Relaxed structures: La2Sn2O7

In La2Sn2O7, one Sn atom in 8 was replaced by Cr or Te. All runs used one cell of 44 atoms, in which the atoms and the lattice relaxed.

Cr substituting for Sn in La2Sn2O7 (Fd-3m), 1 in 8, spin-polarized, relaxed in HSE06:
{"group": "P2/m", "cell": {"a": 7.545, "b": 7.515, "c": 10.637, "beta": 90.01}, "sites": [["Cr", "1a", 0, 0, 0], ["La", "1b", 0, 0.5, 0], ["La", "1c", 0, 0, 0.5], ["La", "1e", 0.5, 0.5, 0], ["La", "1g", 0.5, 0, 0.5], ["La", "4o", 0.2473, 0.2466, 0.7536], ["O", "2m", 0.243, 0, 0.9258], ["O", "2m", 0.2497, 0, 0.6251], ["O", "2m", 0.2503, 0, 0.3305], ["O", "2n", 0.2431, 0.5, 0.1672], ["O", "2n", 0.2487, 0.5, 0.876], ["O", "2n", 0.2491, 0.5, 0.5795], ["O", "4o", 0.0436, 0.2944, 0.3723], ["O", "4o", 0.0474, 0.1895, 0.1189], ["O", "4o", 0.4543, 0.2952, 0.3736], ["O", "4o", 0.4579, 0.2059, 0.1253], ["Sn", "1d", 0.5, 0, 0], ["Sn", "1f", 0, 0.5, 0.5], ["Sn", "1h", 0.5, 0.5, 0.5], ["Sn", "4o", 0.2494, 0.2477, 0.2478]]}

Cr substituting for Sn in La2Sn2O7 (Fd-3m), 1 in 8, spin-polarized, relaxed in PBEsol:
{"group": "P2/m", "cell": {"a": 7.534, "b": 7.514, "c": 10.635, "beta": 90.1}, "sites": [["Cr", "1c", 0, 0, 0.5], ["La", "1a", 0, 0, 0], ["La", "1d", 0.5, 0, 0], ["La", "1f", 0, 0.5, 0.5], ["La", "1h", 0.5, 0.5, 0.5], ["La", "4o", 0.246, 0.2469, 0.7464], ["O", "2m", 0.2402, 0, 0.5737], ["O", "2m", 0.2493, 0, 0.8745], ["O", "2m", 0.2504, 0, 0.1674], ["O", "2n", 0.2443, 0.5, 0.3349], ["O", "2n", 0.249, 0.5, 0.9177], ["O", "2n", 0.2492, 0.5, 0.6242], ["O", "4o", 0.0419, 0.2925, 0.1274], ["O", "4o", 0.0459, 0.1924, 0.3812], ["O", "4o", 0.4565, 0.2932, 0.1264], ["O", "4o", 0.4615, 0.2073, 0.3745], ["Sn", "1b", 0, 0.5, 0], ["Sn", "1e", 0.5, 0.5, 0], ["Sn", "1g", 0.5, 0, 0.5], ["Sn", "4o", 0.2497, 0.2477, 0.2524]]}

Cr substituting for Sn in La2Sn2O7 (Fd-3m), 1 in 8, spin-polarized, relaxed in r2SCAN:
{"group": "P2/m", "cell": {"a": 7.57, "b": 7.536, "c": 10.666, "beta": 90.01}, "sites": [["Cr", "1a", 0, 0, 0], ["La", "1b", 0, 0.5, 0], ["La", "1c", 0, 0, 0.5], ["La", "1e", 0.5, 0.5, 0], ["La", "1g", 0.5, 0, 0.5], ["La", "4o", 0.2475, 0.2466, 0.7536], ["O", "2m", 0.2439, 0, 0.9254], ["O", "2m", 0.2498, 0, 0.6249], ["O", "2m", 0.25, 0, 0.3303], ["O", "2n", 0.2431, 0.5, 0.1673], ["O", "2n", 0.2488, 0.5, 0.876], ["O", "2n", 0.2493, 0.5, 0.5795], ["O", "4o", 0.0436, 0.2945, 0.3724], ["O", "4o", 0.0472, 0.1899, 0.1191], ["O", "4o", 0.4543, 0.2952, 0.3736], ["O", "4o", 0.4575, 0.206, 0.1252], ["Sn", "1d", 0.5, 0, 0], ["Sn", "1f", 0, 0.5, 0.5], ["Sn", "1h", 0.5, 0.5, 0.5], ["Sn", "4o", 0.2494, 0.2479, 0.2478]]}

Te substituting for Sn in La2Sn2O7 (Fd-3m), 1 in 8, relaxed in HSE06:
{"group": "P2/m", "cell": {"a": 7.593, "b": 7.591, "c": 10.739, "beta": 90.03}, "sites": [["La", "1a", 0, 0, 0], ["La", "1d", 0.5, 0, 0], ["La", "1f", 0, 0.5, 0.5], ["La", "1h", 0.5, 0.5, 0.5], ["La", "4o", 0.2512, 0.2512, 0.7514], ["O", "2m", 0.2487, 0, 0.1713], ["O", "2m", 0.2502, 0, 0.8758], ["O", "2m", 0.257, 0, 0.5876], ["O", "2n", 0.2505, 0.5, 0.9204], ["O", "2n", 0.2512, 0.5, 0.6253], ["O", "2n", 0.2549, 0.5, 0.3278], ["O", "4o", 0.0414, 0.2151, 0.371], ["O", "4o", 0.0463, 0.2952, 0.1233], ["O", "4o", 0.4495, 0.2048, 0.3765], ["O", "4o", 0.4554, 0.2948, 0.1243], ["Sn", "1b", 0, 0.5, 0], ["Sn", "1e", 0.5, 0.5, 0], ["Sn", "1g", 0.5, 0, 0.5], ["Sn", "4o", 0.2505, 0.252, 0.2482], ["Te", "1c", 0, 0, 0.5]]}

Te substituting for Sn in La2Sn2O7 (Fd-3m), 1 in 8, relaxed in PBEsol:
{"group": "P2/m", "cell": {"a": 7.587, "b": 7.587, "c": 10.732, "beta": 90.01}, "sites": [["La", "1a", 0, 0, 0], ["La", "1d", 0.5, 0, 0], ["La", "1f", 0, 0.5, 0.5], ["La", "1h", 0.5, 0.5, 0.5], ["La", "4o", 0.2512, 0.2511, 0.7512], ["O", "2m", 0.2487, 0, 0.1693], ["O", "2m", 0.2502, 0, 0.8758], ["O", "2m", 0.2566, 0, 0.5897], ["O", "2n", 0.2504, 0.5, 0.9184], ["O", "2n", 0.2512, 0.5, 0.6254], ["O", "2n", 0.2549, 0.5, 0.3301], ["O", "4o", 0.0393, 0.217, 0.3712], ["O", "4o", 0.0441, 0.293, 0.1234], ["O", "4o", 0.4517, 0.2069, 0.3765], ["O", "4o", 0.4575, 0.2927, 0.1244], ["Sn", "1b", 0, 0.5, 0], ["Sn", "1e", 0.5, 0.5, 0], ["Sn", "1g", 0.5, 0, 0.5], ["Sn", "4o", 0.2505, 0.2519, 0.2483], ["Te", "1c", 0, 0, 0.5]]}

Te substituting for Sn in La2Sn2O7 (Fd-3m), 1 in 8, relaxed in r2SCAN:
{"group": "P2/m", "cell": {"a": 7.613, "b": 7.613, "c": 10.768, "beta": 90.01}, "sites": [["La", "1b", 0, 0.5, 0], ["La", "1c", 0, 0, 0.5], ["La", "1e", 0.5, 0.5, 0], ["La", "1g", 0.5, 0, 0.5], ["La", "4o", 0.2486, 0.2512, 0.7485], ["O", "2m", 0.2427, 0, 0.9118], ["O", "2m", 0.2497, 0, 0.6241], ["O", "2m", 0.2515, 0, 0.3286], ["O", "2n", 0.245, 0.5, 0.1722], ["O", "2n", 0.2487, 0.5, 0.8746], ["O", "2n", 0.2495, 0.5, 0.5796], ["O", "4o", 0.0446, 0.2947, 0.3757], ["O", "4o", 0.0508, 0.2047, 0.1234], ["O", "4o", 0.4538, 0.2952, 0.3767], ["O", "4o", 0.459, 0.2157, 0.1291], ["Sn", "1a", 0, 0, 0], ["Sn", "1f", 0, 0.5, 0.5], ["Sn", "1h", 0.5, 0.5, 0.5], ["Sn", "4o", 0.2495, 0.252, 0.2518], ["Te", "1d", 0.5, 0, 0]]}
